Relaxed structures: PdSe2

Films of PdSe2 with (010) faces were cut to different thicknesses. Each has the bulk's composition, and bare surfaces. The in-plane lattice was held at the bulk's, and all atoms relaxed.

PdSe2 (Pa-3), relaxed in LDA (Quantum ESPRESSO):
{"group": "Pa-3", "cell": {"a": 6.1}, "sites": [["Pd", "4b", 0, 0, 0.5], ["Se", "8c", 0.1169, 0.1169, 0.1169]]}

The (010) surface of PdSe2 (Pa-3), 6.3 Å film, relaxed in LDA (Quantum ESPRESSO):
12
Lattice="6.0991 0 0 0 6.0995 0 0 0 17.5603" pbc="T T F"
Se 3.82 0.763 6.485
Se 5.329 3.813 6.485
Pd 3.089 3.021 7.251
Pd 6.059 6.07 7.251
Se 0.704 2.316 7.709
Se 2.345 5.366 7.709
Se 3.754 2.316 9.852
Se 5.395 5.366 9.852
Pd 0.04 3.021 10.309
Pd 3.01 6.07 10.309
Se 0.771 0.763 11.075
Se 2.279 3.813 11.075

The (010) surface of PdSe2 (Pa-3), 9.4 Å film, relaxed in LDA (Quantum ESPRESSO):
18
Lattice="6.0991 0 0 0 6.0995 0 0 0 20.6899" pbc="T T F"
Se 3.797 0.873 6.521
Se 5.352 3.923 6.521
Pd 6.054 0.098 7.291
Pd 3.095 3.148 7.291
Se 0.69 2.455 7.788
Se 2.359 5.505 7.788
Se 3.759 2.347 9.696
Se 5.389 5.397 9.696
Pd 3.05 0 10.345
Pd 0 3.05 10.345
Se 0.71 0.703 10.994
Se 2.34 3.752 10.994
Se 3.74 0.595 12.902
Se 5.409 3.645 12.902
Pd 3.004 2.952 13.399
Pd 0.045 6.002 13.399
Se 0.747 2.177 14.169
Se 2.302 5.226 14.169

The (010) surface of PdSe2 (Pa-3), 12.5 Å film, relaxed in LDA (Quantum ESPRESSO):
24
Lattice="6.0991 0 0 0 6.0995 0 0 0 23.8194" pbc="T T F"
Se 3.809 0.83 6.54
Se 5.34 3.88 6.54
Pd 6.048 0.045 7.334
Pd 3.101 3.095 7.334
Se 0.695 2.398 7.799
Se 2.355 5.447 7.799
Se 3.733 2.281 9.718
Se 5.416 5.331 9.718
Pd 0.009 2.96 10.327
Pd 3.041 6.01 10.327
Se 0.714 0.635 11.081
Se 2.335 3.685 11.081
Se 3.764 0.635 12.738
Se 5.385 3.685 12.738
Pd 3.058 2.96 13.493
Pd 6.091 6.01 13.493
Se 0.683 2.281 14.101
Se 2.367 5.331 14.101
Se 3.745 2.398 16.021
Se 5.404 5.447 16.021
Pd 2.999 0.045 16.485
Pd 0.051 3.095 16.485
Se 0.759 0.83 17.279
Se 2.29 3.88 17.279
